Relaxed structures: TiWMoAl9

In TiWMoAl9, one Al atom in 27 (next to 8 Al, 1 Mo, 1 Ti and 2 W) was replaced by Si or Zn. All runs used one cell of 36 atoms, in which the atoms and the lattice relaxed.

TiWMoAl9 (Fmm2), relaxed in r2SCAN+SOC:
{"group": "Fmm2", "cell": {"a": 5.361, "b": 8.351, "c": 16.115}, "sites": [["Al", "4a", 0, 0, 0.168], ["Al", "4a", 0, 0, 0.4983], ["Al", "4a", 0, 0, 0.8336], ["Al", "8b", 0.25, 0.25, 0.0833], ["Al", "8b", 0.25, 0.25, 0.2502], ["Al", "8b", 0.25, 0.25, 0.4164], ["Mo", "4a", 0, 0, 0.0034], ["Ti", "4a", 0, 0, 0.3334], ["W", "4a", 0, 0, 0.6635]]}

TiWMoAl9 (Fmm2), relaxed in HSE06:
{"group": "Fmm2", "cell": {"a": 5.349, "b": 8.366, "c": 16.099}, "sites": [["Al", "4a", 0, 0, 0.1663], ["Al", "4a", 0, 0, 0.5022], ["Al", "4a", 0, 0, 0.8316], ["Al", "8b", 0.25, 0.25, 0.0836], ["Al", "8b", 0.25, 0.25, 0.2497], ["Al", "8b", 0.25, 0.25, 0.4168], ["Mo", "4a", 0, 0, 0.9955], ["Ti", "4a", 0, 0, 0.6665], ["W", "4a", 0, 0, 0.3377]]}

Si substituting for Al (next to 8 Al, 1 Mo, 1 Ti and 2 W) in TiWMoAl9 (Fmm2), 1 in 27, relaxed in r2SCAN:
{"group": "Fmm2", "cell": {"a": 8.364, "b": 16.046, "c": 16.07}, "sites": [["Al", "4a", 0, 0, 0.1639], ["Al", "4a", 0, 0, 0.5014], ["Al", "8b", 0.25, 0.25, 0.0829], ["Al", "8b", 0.25, 0.25, 0.2497], ["Al", "8b", 0.25, 0.25, 0.4168], ["Al", "8c", 0, 0.1666, 0.0001], ["Al", "8c", 0, 0.1671, 0.6654], ["Al", "8c", 0, 0.1685, 0.3339], ["Al", "16e", 0.2475, 0.0832, 0.4165], ["Al", "16e", 0.2477, 0.083, 0.2503], ["Al", "16e", 0.2493, 0.0834, 0.583], ["Mo", "4a", 0, 0, 0.6771], ["Mo", "8c", 0, 0.1652, 0.1686], ["Si", "4a", 0, 0, 0.8361], ["Ti", "4a", 0, 0, 0.9959], ["Ti", "8c", 0, 0.167, 0.5], ["W", "4a", 0, 0, 0.3302], ["W", "8c", 0, 0.1607, 0.8307]]}

Si substituting for Al (next to 8 Al, 1 Mo, 1 Ti and 2 W) in TiWMoAl9 (Fmm2), 1 in 27, relaxed in PBEsol:
{"group": "Fmm2", "cell": {"a": 8.364, "b": 16.034, "c": 16.031}, "sites": [["Al", "4a", 0, 0, 0.4983], ["Al", "4a", 0, 0, 0.8363], ["Al", "8b", 0.25, 0.25, 0.0832], ["Al", "8b", 0.25, 0.25, 0.2504], ["Al", "8b", 0.25, 0.25, 0.4171], ["Al", "8c", 0, 0.1661, 0.9999], ["Al", "8c", 0, 0.168, 0.3335], ["Al", "8c", 0, 0.1694, 0.6672], ["Al", "16e", 0.2466, 0.0832, 0.5834], ["Al", "16e", 0.2475, 0.083, 0.7497], ["Al", "16e", 0.2487, 0.0834, 0.4169], ["Mo", "4a", 0, 0, 0.3235], ["Mo", "8c", 0, 0.1636, 0.8336], ["Si", "4a", 0, 0, 0.1638], ["Ti", "4a", 0, 0, 0.0039], ["Ti", "8c", 0, 0.1674, 0.5], ["W", "4a", 0, 0, 0.6694], ["W", "8c", 0, 0.1588, 0.1673]]}

Si substituting for Al (next to 8 Al, 1 Mo, 1 Ti and 2 W) in TiWMoAl9 (Fmm2), 1 in 27, relaxed in r2SCAN+SOC:
{"group": "Fmm2", "cell": {"a": 8.362, "b": 16.05, "c": 16.07}, "sites": [["Al", "4a", 0, 0, 0.4986], ["Al", "4a", 0, 0, 0.8362], ["Al", "8b", 0.25, 0.25, 0.0831], ["Al", "8b", 0.25, 0.25, 0.2503], ["Al", "8b", 0.25, 0.25, 0.4171], ["Al", "8c", 0, 0.1665, 0.9999], ["Al", "8c", 0, 0.1672, 0.3344], ["Al", "8c", 0, 0.1687, 0.6663], ["Al", "16e", 0.2473, 0.0832, 0.5834], ["Al", "16e", 0.2477, 0.083, 0.7498], ["Al", "16e", 0.2492, 0.0834, 0.417], ["Mo", "4a", 0, 0, 0.323], ["Mo", "8c", 0, 0.1648, 0.8318], ["Si", "4a", 0, 0, 0.1639], ["Ti", "4a", 0, 0, 0.004], ["Ti", "8c", 0, 0.1671, 0.5], ["W", "4a", 0, 0, 0.6698], ["W", "8c", 0, 0.1602, 0.169]]}

Si substituting for Al (next to 8 Al, 1 Mo, 1 Ti and 2 W) in TiWMoAl9 (Fmm2), 1 in 27, relaxed in HSE06:
{"group": "Fmm2", "cell": {"a": 8.369, "b": 16.017, "c": 16.069}, "sites": [["Al", "4a", 0, 0, 0.1636], ["Al", "4a", 0, 0, 0.5014], ["Al", "8b", 0.25, 0.25, 0.0828], ["Al", "8b", 0.25, 0.25, 0.2496], ["Al", "8b", 0.25, 0.25, 0.417], ["Al", "8c", 0, 0.1666, 0.6646], ["Al", "8c", 0, 0.1667, 0.0001], ["Al", "8c", 0, 0.1682, 0.3345], ["Al", "16e", 0.2478, 0.0832, 0.4166], ["Al", "16e", 0.2479, 0.083, 0.2502], ["Al", "16e", 0.2495, 0.0834, 0.583], ["Mo", "4a", 0, 0, 0.6786], ["Mo", "8c", 0, 0.1657, 0.1703], ["Si", "4a", 0, 0, 0.8361], ["Ti", "4a", 0, 0, 0.9958], ["Ti", "8c", 0, 0.1668, 0.5], ["W", "4a", 0, 0, 0.3292], ["W", "8c", 0, 0.1615, 0.8291]]}

Zn substituting for Al (next to 8 Al, 1 Mo, 1 Ti and 2 W) in TiWMoAl9 (Fmm2), 1 in 27, relaxed in r2SCAN:
{"group": "Fmm2", "cell": {"a": 8.353, "b": 16.069, "c": 16.089}, "sites": [["Al", "4a", 0, 0, 0.1662], ["Al", "4a", 0, 0, 0.8319], ["Al", "8b", 0.25, 0.25, 0.0836], ["Al", "8b", 0.25, 0.25, 0.2498], ["Al", "8b", 0.25, 0.25, 0.4169], ["Al", "8c", 0, 0.166, 0.0014], ["Al", "8c", 0, 0.1662, 0.332], ["Al", "8c", 0, 0.1665, 0.6667], ["Al", "16e", 0.2475, 0.083, 0.4169], ["Al", "16e", 0.2481, 0.0832, 0.5832], ["Al", "16e", 0.2499, 0.0832, 0.7497], ["Mo", "4a", 0, 0, 0.3341], ["Mo", "8c", 0, 0.1669, 0.8367], ["Ti", "4a", 0, 0, 0.6675], ["Ti", "8c", 0, 0.1668, 0.1668], ["W", "4a", 0, 0, 0.9968], ["W", "8c", 0, 0.1681, 0.4971], ["Zn", "4a", 0, 0, 0.5022]]}

Zn substituting for Al (next to 8 Al, 1 Mo, 1 Ti and 2 W) in TiWMoAl9 (Fmm2), 1 in 27, relaxed in PBEsol:
{"group": "Fmm2", "cell": {"a": 8.349, "b": 16.041, "c": 16.055}, "sites": [["Al", "4a", 0, 0, 0.1654], ["Al", "4a", 0, 0, 0.4996], ["Al", "8b", 0.25, 0.25, 0.0832], ["Al", "8b", 0.25, 0.25, 0.2502], ["Al", "8b", 0.25, 0.25, 0.4169], ["Al", "8c", 0, 0.1659, 0.3346], ["Al", "8c", 0, 0.1662, 0.6654], ["Al", "8c", 0, 0.1665, 0.0002], ["Al", "16e", 0.2472, 0.0829, 0.7503], ["Al", "16e", 0.2478, 0.0831, 0.9165], ["Al", "16e", 0.2499, 0.0832, 0.083], ["Mo", "4a", 0, 0, 0.667], ["Mo", "8c", 0, 0.167, 0.1696], ["Ti", "4a", 0, 0, 0.0008], ["Ti", "8c", 0, 0.1668, 0.5001], ["W", "4a", 0, 0, 0.3306], ["W", "8c", 0, 0.1681, 0.8309], ["Zn", "4a", 0, 0, 0.8351]]}

Zn substituting for Al (next to 8 Al, 1 Mo, 1 Ti and 2 W) in TiWMoAl9 (Fmm2), 1 in 27, relaxed in r2SCAN+SOC:
{"group": "Fmm2", "cell": {"a": 8.351, "b": 16.07, "c": 16.09}, "sites": [["Al", "4a", 0, 0, 0.1652], ["Al", "4a", 0, 0, 0.4996], ["Al", "8b", 0.25, 0.25, 0.0832], ["Al", "8b", 0.25, 0.25, 0.2502], ["Al", "8b", 0.25, 0.25, 0.4169], ["Al", "8c", 0, 0.166, 0.3348], ["Al", "8c", 0, 0.1662, 0.6653], ["Al", "8c", 0, 0.1665, 0.0001], ["Al", "16e", 0.2475, 0.083, 0.7503], ["Al", "16e", 0.2481, 0.0832, 0.9165], ["Al", "16e", 0.2499, 0.0832, 0.083], ["Mo", "4a", 0, 0, 0.6674], ["Mo", "8c", 0, 0.1669, 0.17], ["Ti", "4a", 0, 0, 0.0009], ["Ti", "8c", 0, 0.1668, 0.5002], ["W", "4a", 0, 0, 0.3302], ["W", "8c", 0, 0.1681, 0.8305], ["Zn", "4a", 0, 0, 0.8355]]}

Zn substituting for Al (next to 8 Al, 1 Mo, 1 Ti and 2 W) in TiWMoAl9 (Fmm2), 1 in 27, relaxed in HSE06:
{"group": "Fmm2", "cell": {"a": 8.367, "b": 16.041, "c": 16.073}, "sites": [["Al", "4a", 0, 0, 0.5004], ["Al", "4a", 0, 0, 0.8352], ["Al", "8b", 0.25, 0.25, 0.083], ["Al", "8b", 0.25, 0.25, 0.2499], ["Al", "8b", 0.25, 0.25, 0.4168], ["Al", "8c", 0, 0.166, 0.6649], ["Al", "8c", 0, 0.1663, 0.335], ["Al", "8c", 0, 0.1664, 0.9998], ["Al", "16e", 0.2475, 0.0831, 0.2499], ["Al", "16e", 0.2481, 0.0832, 0.0834], ["Al", "16e", 0.25, 0.0832, 0.917], ["Mo", "4a", 0, 0, 0.3322], ["Mo", "8c", 0, 0.1667, 0.8291], ["Ti", "4a", 0, 0, 0.9987], ["Ti", "8c", 0, 0.1669, 0.4997], ["W", "4a", 0, 0, 0.6708], ["W", "8c", 0, 0.1684, 0.1704], ["Zn", "4a", 0, 0, 0.1643]]}
